Orthorhombic BaCaHfZrO6 from first principles

This crystal was modelled from Ba2HfZrO6 (P4/mmm; itself made from BaZrO3 by substitution) by replacing 50% of the Ba by Sr in an ordered pattern, then replacing Sr by Ca.

PBEsol: plane-wave DFT (VASP), gave the structure
MACE-MPA-0: machine-learned potential, relaxed for itself

Computing times, on virtual CPUs of a shared server
Method | k-points | One run
PBEsol (VASP) | 5×5×7 | 2.9 min on 1 CPU
MACE-MPA-0 | n/a | under 1 s on 1 CPU
One run is the wall time to compute the 10-atom cell from scratch, at fixed geometry with those k-points, plus any analysis of its bands, orbitals and charges, which differs between methods.

A machine-learned potential finds that this structure, once disturbed, distorts and gains at least 32 meV per atom.

The crystal is orthorhombic, Pmmm (No. 47), with a = 4.123 Å, b = 5.837 Å, c = 5.842 Å. Its sites are O 4v (1/2, 0.247, 0.256), 1g (0, 1/2, 1/2), 1a (0, 0, 0); Zr 1b (1/2, 0, 0); Ca 1c (0, 0, 1/2); Ba 1e (0, 1/2, 0); Hf 1h (1/2, 1/2, 1/2). Hf has 6 O at 2.05 to 2.06 Å; Zr has 6 O at 2.06 to 2.08 Å.

At 0 K, MACE-MPA-0 finds it unstable, with imaginary vibration at the zone centre (down to 141i cm⁻¹).

Band gap (eV): PBEsol gives 3.33
Formation energy (eV/atom): PBEsol gives −3.362, MACE-MPA-0 gives −3.378
Volume per atom (Å³): PBEsol gives 14.06, MACE-MPA-0 gives 14.61
Harmonic-mean electron mass (m_e): PBEsol gives 0.480

In PBEsol the gap is indirect; the valence edge is mainly O p; the conduction edge is mainly Zr d and Hf d.